Relaxed structures: MgY4Rh5

One point defect at a time was put into MgY4Rh5: Y vacancy (14-fold site); Rh vacancy (site 1 of 3). The perfect cell has 40 atoms. Its lattice was held, and the atoms relaxed.

MgY4Rh5 (P4/mmm), relaxed in r2SCAN:
{"group": "P4/mmm", "cell": {"a": 3.38, "c": 16.546}, "sites": [["Mg", "1a", 0, 0, 0], ["Rh", "1d", 0.5, 0.5, 0.5], ["Rh", "2h", 0.5, 0.5, 0.088], ["Rh", "2h", 0.5, 0.5, 0.2937], ["Y", "2g", 0, 0, 0.1878], ["Y", "2g", 0, 0, 0.396]]}

MgY4Rh5 (P4/mmm), relaxed in PBEsol:
{"group": "P4/mmm", "cell": {"a": 3.353, "c": 16.38}, "sites": [["Mg", "1a", 0, 0, 0], ["Rh", "1d", 0.5, 0.5, 0.5], ["Rh", "2h", 0.5, 0.5, 0.089], ["Rh", "2h", 0.5, 0.5, 0.294], ["Y", "2g", 0, 0, 0.1882], ["Y", "2g", 0, 0, 0.3961]]}

A neutral Y vacancy (14-fold site) in MgY4Rh5 (P4/mmm), 40-atom cell, relaxed in r2SCAN:
{"group": "I4mm", "cell": {"a": 6.76, "c": 33.091}, "sites": [["Mg", "2a", 0, 0, 0.0084], ["Mg", "2a", 0, 0, 0.5006], ["Mg", "4b", 0, 0.5, 0.0007], ["Rh", "8c", 0.2443, 0.2443, 0.6463], ["Rh", "8c", 0.2447, 0.2447, 0.5446], ["Rh", "8c", 0.2478, 0.2478, 0.2492], ["Rh", "8c", 0.2499, 0.2499, 0.8533], ["Rh", "8c", 0.2499, 0.2499, 0.4567], ["Y", "2a", 0, 0, 0.1892], ["Y", "2a", 0, 0, 0.2996], ["Y", "2a", 0, 0, 0.4062], ["Y", "2a", 0, 0, 0.5933], ["Y", "2a", 0, 0, 0.6977], ["Y", "2a", 0, 0, 0.8025], ["Y", "2a", 0, 0, 0.9091], ["Y", "4b", 0, 0.5, 0.0934], ["Y", "4b", 0, 0.5, 0.1974], ["Y", "4b", 0, 0.5, 0.3017], ["Y", "4b", 0, 0.5, 0.4066]]}

A neutral Y vacancy (14-fold site) in MgY4Rh5 (P4/mmm), 40-atom cell, relaxed in PBEsol:
{"group": "I4mm", "cell": {"a": 6.706, "c": 32.76}, "sites": [["Mg", "2a", 0, 0, 0.0078], ["Mg", "2a", 0, 0, 0.5008], ["Mg", "4b", 0, 0.5, 0.0008], ["Rh", "8c", 0.2447, 0.2447, 0.6463], ["Rh", "8c", 0.2458, 0.2458, 0.5453], ["Rh", "8c", 0.2477, 0.2477, 0.2491], ["Rh", "8c", 0.2498, 0.2498, 0.9563], ["Rh", "8c", 0.2499, 0.2499, 0.8532], ["Y", "2a", 0, 0, 0.1895], ["Y", "2a", 0, 0, 0.2997], ["Y", "2a", 0, 0, 0.4061], ["Y", "2a", 0, 0, 0.5935], ["Y", "2a", 0, 0, 0.6976], ["Y", "2a", 0, 0, 0.8023], ["Y", "2a", 0, 0, 0.9086], ["Y", "4b", 0, 0.5, 0.0936], ["Y", "4b", 0, 0.5, 0.1973], ["Y", "4b", 0, 0.5, 0.3016], ["Y", "4b", 0, 0.5, 0.4064]]}

A neutral Rh vacancy (site 1 of 3) in MgY4Rh5 (P4/mmm), 40-atom cell, relaxed in r2SCAN:
{"group": "I4/mmm", "cell": {"a": 6.76, "c": 33.091}, "sites": [["Mg", "8f", 0.25, 0.25, 0.25], ["Rh", "2a", 0, 0, 0], ["Rh", "4c", 0, 0.5, 0], ["Rh", "4e", 0, 0, 0.1019], ["Rh", "4e", 0, 0, 0.2056], ["Rh", "4e", 0, 0, 0.2939], ["Rh", "4e", 0, 0, 0.3965], ["Rh", "8g", 0, 0.5, 0.1028], ["Rh", "8g", 0, 0.5, 0.2059], ["Y", "16m", 0.2496, 0.2496, 0.448], ["Y", "16m", 0.2499, 0.2499, 0.3441]]}

A neutral Rh vacancy (site 1 of 3) in MgY4Rh5 (P4/mmm), 40-atom cell, relaxed in PBEsol:
{"group": "I4/mmm", "cell": {"a": 6.706, "c": 32.76}, "sites": [["Mg", "8f", 0.25, 0.25, 0.25], ["Rh", "2a", 0, 0, 0], ["Rh", "4c", 0, 0.5, 0], ["Rh", "4e", 0, 0, 0.1017], ["Rh", "4e", 0, 0, 0.2051], ["Rh", "4e", 0, 0, 0.2944], ["Rh", "4e", 0, 0, 0.3965], ["Rh", "8g", 0, 0.5, 0.1027], ["Rh", "8g", 0, 0.5, 0.2054], ["Y", "16m", 0.2494, 0.2494, 0.4481], ["Y", "16m", 0.25, 0.25, 0.3443]]}
